Relaxed structures: HfO2

Films of HfO2 with (010) faces were cut to different thicknesses. Each has the bulk's composition, and bare surfaces. The in-plane lattice was held at the bulk's, and all atoms relaxed.

HfO2 (P21/c), relaxed in LDA (Quantum ESPRESSO):
{"group": "P2_1/c", "cell": {"a": 5.052, "b": 5.141, "c": 5.209, "beta": 99.53}, "sites": [["Hf", "4e", 0.2776, 0.042, 0.2077], ["O", "4e", 0.0735, 0.1585, 0.8372], ["O", "4e", 0.4465, 0.7415, 0.9821]]}

The (010) surface of HfO2 (P21/c), 5.1 Å film, relaxed in LDA (Quantum ESPRESSO):
12
Lattice="5.2087 0.0027 0 -0.8386 4.9815 0 0 0 17.6922" pbc="T T F"
Hf 3.626 3.576 6.802
O 0.163 4.41 6.804
O 2.238 2.277 7.514
O 4.68 2.226 7.706
O 2.786 4.684 8.11
Hf 0.958 3.52 8.488
Hf 3.412 1.464 9.204
O 1.584 0.3 9.582
O -0.31 2.758 9.986
O 2.132 2.707 10.178
O 4.207 0.574 10.889
Hf 0.744 1.408 10.89

The (010) surface of HfO2 (P21/c), 7.7 Å film, relaxed in LDA (Quantum ESPRESSO):
18
Lattice="5.2087 0.0027 0 -0.8386 4.9815 0 0 0 20.2563" pbc="T T F"
Hf 3.606 3.542 6.77
O 0.117 4.42 6.815
O 2.205 2.297 7.523
O 4.68 2.25 7.746
O 2.721 4.71 7.983
Hf 0.917 3.579 8.524
Hf 3.386 1.426 9.134
O 1.619 0.365 9.58
O -0.414 2.806 10.108
O 2.19 2.808 10.148
O 4.224 0.366 10.676
Hf 0.782 1.424 11.122
Hf 3.521 3.58 11.732
O 0.117 4.709 12.274
O 2.075 2.248 12.51
O 4.809 2.298 12.734
O 2.722 4.422 13.441
Hf 1.001 3.54 13.486

The (010) surface of HfO2 (P21/c), 10.3 Å film, relaxed in LDA (Quantum ESPRESSO):
24
Lattice="5.2087 0.0027 0 -0.8386 4.9815 0 0 0 22.8204" pbc="T T F"
Hf 3.623 3.552 6.762
O 0.127 4.439 6.834
O 2.222 2.308 7.528
O 4.701 2.251 7.721
O 2.734 4.711 7.977
Hf 0.93 3.577 8.533
Hf 3.415 1.433 9.115
O 1.659 0.364 9.587
O -0.375 2.781 10.098
O 2.21 2.789 10.181
O 4.277 0.365 10.61
Hf 0.835 1.379 11.168
Hf 3.535 3.605 11.653
O 0.093 4.619 12.211
O 2.16 2.195 12.639
O 4.745 2.203 12.723
O 2.711 4.62 13.233
Hf 0.955 3.552 13.705
Hf 3.44 1.407 14.288
O 1.636 0.273 14.844
O -0.331 2.733 15.1
O 2.148 2.676 15.293
O 4.243 0.546 15.987
Hf 0.747 1.432 16.058
